Relaxed structures: CaMoO4

Films of CaMoO4 with (001) faces were cut to different thicknesses. Each has the bulk's composition, and bare surfaces. The in-plane lattice was held at the bulk's, and all atoms relaxed.

The (001) surface of CaMoO4 (I41/a), 5.7 Å film, relaxed in r2SCAN (VASP):
12
Lattice="5.2361 0 0 0 5.2361 0 0 0 17.7653" pbc="T T F"
O 1.719 1.497 6.545
O 3.517 3.739 6.545
Mo 2.618 2.618 7.542
Ca 0 0 7.564
O 3.89 1.658 8.419
O 1.346 3.578 8.419
O 1.346 0.96 9.346
O 3.89 4.276 9.346
Mo 2.618 0 10.224
Ca 0 2.618 10.201
O 3.517 1.121 11.22
O 1.719 4.115 11.22

The (001) surface of CaMoO4 (I41/a), 8.5 Å film, relaxed in r2SCAN (VASP):
18
Lattice="5.2361 0 0 0 5.2361 0 0 0 20.5917" pbc="T T F"
O 1.749 1.457 6.522
O 3.488 3.779 6.522
Ca 0 0 7.543
Mo 2.618 2.618 7.505
O 3.916 1.727 8.404
O 1.32 3.509 8.404
O 1.381 0.855 9.34
O 3.855 4.381 9.34
Mo 2.618 0 10.296
Ca 0 2.618 10.296
O 3.473 1.237 11.252
O 1.763 3.999 11.252
O 0.891 1.298 12.188
O 4.346 3.939 12.188
Ca 2.618 2.618 13.049
Mo 0 0 13.087
O 4.075 0.87 14.07
O 1.161 4.367 14.07

The (001) surface of CaMoO4 (I41/a), 11.3 Å film, relaxed in r2SCAN (VASP):
24
Lattice="5.2361 0 0 0 5.2361 0 0 0 23.4182" pbc="T T F"
O 1.744 1.459 6.502
O 3.492 3.777 6.502
Ca 0 0 7.528
Mo 2.618 2.618 7.484
O 3.906 1.725 8.391
O 1.33 3.511 8.391
O 1.355 0.846 9.324
O 3.882 4.391 9.324
Mo 2.618 0 10.264
Ca 0 2.618 10.27
O 3.412 1.253 11.24
O 1.824 3.983 11.24
O 0.794 1.253 12.178
O 4.443 3.983 12.178
Ca 2.618 2.618 13.149
Mo 0 0 13.155
O 3.973 0.846 14.095
O 1.264 4.391 14.095
O 1.288 1.725 15.027
O 3.948 3.511 15.027
Ca 2.618 0 15.89
Mo 0 2.618 15.934
O 4.362 1.459 16.916
O 0.874 3.777 16.916
